Relaxed structures: PdNb2S6

In a sheet of PdNb2S6, a fraction x of the Nb atoms was replaced by Ta. Every composition used one cell of 9 atoms with 2 of these sites, and the atoms and the in-plane lattice relaxed.

A sheet of PdTaNbS6, relaxed in PBE (GPAW):
9
Lattice="9.2908 -0.0072 0 -0.5773 3.2313 0 0 0 16.6639" pbc="T T F"
S 1.46 0.261 6.498
S 4.366 0.78 7.053
S 6.765 2.876 7.054
Nb 2.41 2.098 7.882
Pd 0.007 0.001 8.329
Ta 6.296 1.125 8.779
S 1.947 0.348 9.612
S 4.347 2.444 9.62
S 7.256 2.964 10.162

A sheet of PdTa2S6, relaxed in PBE (GPAW):
9
Lattice="9.31 -0.0069 0 -0.5784 3.2373 0 0 0 16.6639" pbc="T T F"
S 1.464 0.262 6.502
S 4.374 0.782 7.045
S 6.776 2.881 7.06
Ta 2.426 2.104 7.881
Pd 0 0 8.332
Ta 6.305 1.127 8.782
S 1.955 0.349 9.604
S 4.358 2.449 9.619
S 7.268 2.969 10.162
